Orthorhombic LiZnF3 from first principles

This crystal was modelled from NaZnF3 (Pnma) by replacing Na by Li.

We optimised the atoms and lattice with plane-wave r2SCAN in VASP, keeping the symmetry. We then ran the hybrid PBE0@PBE (GPAW) on the result. For comparison we relaxed it with PBEsol (VASP).

Computing times, on virtual CPUs of a shared server
Method | k-points | One run
r2SCAN (VASP) | 4×3×4 | not given
PBEsol (VASP) | 4×3×4 | not given
MS2 (GPAW) | 4×3×4 | 31 min on 8 CPUs
PBE0@PBE (GPAW) | 2×2×3 | 5.7 min on 4 CPUs
One run is the wall time to compute the 20-atom cell from scratch, at fixed geometry with those k-points, plus any analysis of its bands, orbitals and charges, which differs between methods.

The crystal is orthorhombic (Pnma). Its primitive cell in POSCAR format:
LiZnF3
1.0
-5.2302 0 0
0 -7.607 0
0 0 5.1075
F Li Zn
12 4 4
Direct
0.3303 0.4258 0.6631
0.1697 0.5742 0.1631
0.8303 0.0742 0.8369
0.6697 0.9258 0.3369
0.6697 0.5742 0.3369
0.8303 0.4258 0.8369
0.1697 0.9258 0.1631
0.3303 0.0742 0.6631
0.4056 0.25 0.1377
0.0944 0.75 0.6377
0.9056 0.25 0.3623
0.5944 0.75 0.8623
0.9652 0.75 0.9904
0.5348 0.25 0.4904
0.4652 0.75 0.5096
0.0348 0.25 0.0096
0 0.5 0.5
0.5 0.5 0
0.5 0 0
0 0 0.5

At 0 K, PBEsol finds it unstable, with imaginary vibration at the zone centre (down to 56i cm⁻¹).

Property | Method and value
Band gap (eV) | r2SCAN gives 4.86, PBE0@PBE gives 7.51, PBEsol gives 3.95
Formation energy (eV/atom) | r2SCAN gives −2.816, PBEsol gives −2.545
Volume per atom (Å³) | r2SCAN gives 10.16, PBEsol gives 10.28
Bulk modulus (GPa) | PBEsol gives 81

In r2SCAN the gap is direct; the valence edge is mainly F p and Zn d; the conduction edge is mainly Zn s and F s.